Relaxed structures: Ag2HPS4

In Ag2HPS4, every Ag atom was replaced by Na or Au. Each began in the structure of Ag2HPS4, and the atoms and the lattice relaxed within its symmetry.

Ag2HPS4 (P1), relaxed in PBEsol:
8
Lattice="5.3907 0.1436 0.0507 -0.3022 5.4603 -0.0102 -2.55 -2.669 5.0828" pbc="T T T"
S 3.615 1.519 1.078
S 1.441 4.259 1.176
P 2.701 0.184 2.322
Ag -0.493 3.065 2.316
S 1.339 1.464 3.43
S -1.454 -0.753 3.699
H 0.681 0.457 4.102
Ag 2.564 2.964 5.044

Na2HPS4 (P1), relaxed in r2SCAN:
8
Lattice="6.7701 0.1018 0.3853 -0.4212 8.0127 -0.0535 -2.9066 -3.8931 3.2093" pbc="T T T"
S 1.783 7.015 0.139
S 4.183 1.664 0.489
Na -0.066 0.723 0.761
Na 0.197 4.758 1.193
P 3.325 0.122 1.457
S -2.092 -0.955 2.224
S 1.997 1.229 2.751
H 1.437 0.167 3.388

Au2HPS4 (P1), held on the lattice of Ag2HPS4, relaxed in PBEsol:
8
Lattice="5.391 0.1434 0.0507 -0.3024 5.4602 -0.0101 -2.55 -2.6688 5.0827" pbc="T T T"
Au -0.232 4.983 0.046
S 3.879 1.464 1.018
S 1.576 4.268 1.329
P 2.83 0.285 2.353
Au -1.141 3.064 2.443
S 1.41 1.621 3.294
H 0.572 0.589 3.736
S -1.339 -0.59 3.813

Au2HPS4 (P1), held on the lattice of Ag2HPS4, relaxed in r2SCAN:
8
Lattice="5.5618 0.0631 0.0612 -0.3973 5.6062 0.001 -2.5806 -2.6872 5.0738" pbc="T T T"
S 3.972 1.466 1.044
S 1.526 4.42 1.411
P 2.918 0.3 2.346
Au -1.345 3.218 2.415
S 1.465 1.609 3.306
S -1.454 -0.556 3.762
H 0.713 0.584 3.805
Au -2.79 2.282 5.071
